Relaxed structures: Ta2Nb2CN3

Biaxial strain was applied to Ta2Nb2CN3 in the (001) plane. Positive strain is tensile. The atoms and the rest of the lattice relaxed, so that the only stress is the imposed one.

Ta2Nb2CN3 (I4/mmm), unstable to distortion according to a learned potential, relaxed in PBEsol (GPAW):
{"group": "I4/mmm", "cell": {"a": 4.39, "c": 8.8}, "sites": [["C", "2a", 0, 0, 0], ["N", "2b", 0, 0, 0.5], ["N", "4d", 0, 0.5, 0.25], ["Nb", "4e", 0, 0, 0.2454], ["Ta", "4c", 0, 0.5, 0]]}

Ta2Nb2CN3 (I4/mmm), -1.5% biaxial strain in the (001) plane, relaxed in r2SCAN (VASP):
{"group": "I4/mmm", "cell": {"a": 4.355, "c": 8.923}, "sites": [["C", "2a", 0, 0, 0], ["N", "2b", 0, 0, 0.5], ["N", "4d", 0, 0.5, 0.25], ["Nb", "4e", 0, 0, 0.243], ["Ta", "4c", 0, 0.5, 0]]}

Ta2Nb2CN3 (I4/mmm), -1.5% biaxial strain in the (001) plane, relaxed in PBEsol (GPAW):
{"group": "I4/mmm", "cell": {"a": 4.324, "c": 8.847}, "sites": [["C", "2a", 0, 0, 0], ["N", "2b", 0, 0, 0.5], ["N", "4d", 0, 0.5, 0.25], ["Nb", "4e", 0, 0, 0.2449], ["Ta", "4c", 0, 0.5, 0]]}

Ta2Nb2CN3 (I4/mmm), +1.5% biaxial strain in the (001) plane, relaxed in r2SCAN (VASP):
{"group": "I4/mmm", "cell": {"a": 4.488, "c": 8.812}, "sites": [["C", "2a", 0, 0, 0], ["N", "2b", 0, 0, 0.5], ["N", "4d", 0, 0.5, 0.25], ["Nb", "4e", 0, 0, 0.2434], ["Ta", "4c", 0, 0.5, 0]]}

Ta2Nb2CN3 (I4/mmm), +1.5% biaxial strain in the (001) plane, relaxed in PBEsol (GPAW):
{"group": "I4/mmm", "cell": {"a": 4.456, "c": 8.753}, "sites": [["C", "2a", 0, 0, 0], ["N", "2b", 0, 0, 0.5], ["N", "4d", 0, 0.5, 0.25], ["Nb", "4e", 0, 0, 0.2454], ["Ta", "4c", 0, 0.5, 0]]}

Ta2Nb2CN3 (I4/mmm), +3% biaxial strain in the (001) plane, relaxed in r2SCAN (VASP):
{"group": "I4/mmm", "cell": {"a": 4.554, "c": 8.758}, "sites": [["C", "2a", 0, 0, 0], ["N", "2b", 0, 0, 0.5], ["N", "4d", 0, 0.5, 0.25], ["Nb", "4e", 0, 0, 0.2434], ["Ta", "4c", 0, 0.5, 0]]}

Ta2Nb2CN3 (I4/mmm), +3% biaxial strain in the (001) plane, relaxed in PBEsol (GPAW):
{"group": "I4/mmm", "cell": {"a": 4.522, "c": 8.705}, "sites": [["C", "2a", 0, 0, 0], ["N", "2b", 0, 0, 0.5], ["N", "4d", 0, 0.5, 0.25], ["Nb", "4e", 0, 0, 0.2454], ["Ta", "4c", 0, 0.5, 0]]}

Ta2Nb2CN3 (I4/mmm), +3% biaxial strain in the (001) plane, other dimensions held, relaxed in r2SCAN (VASP):
{"group": "I4/mmm", "cell": {"a": 4.554, "c": 8.868}, "sites": [["C", "2a", 0, 0, 0], ["N", "2b", 0, 0, 0.5], ["N", "4d", 0, 0.5, 0.25], ["Nb", "4e", 0, 0, 0.2424], ["Ta", "4c", 0, 0.5, 0]]}

Ta2Nb2CN3 (I4/mmm), +3% biaxial strain in the (001) plane, other dimensions held, relaxed in PBEsol (GPAW):
{"group": "I4/mmm", "cell": {"a": 4.522, "c": 8.801}, "sites": [["C", "2a", 0, 0, 0], ["N", "2b", 0, 0, 0.5], ["N", "4d", 0, 0.5, 0.25], ["Nb", "4e", 0, 0, 0.2448], ["Ta", "4c", 0, 0.5, 0]]}
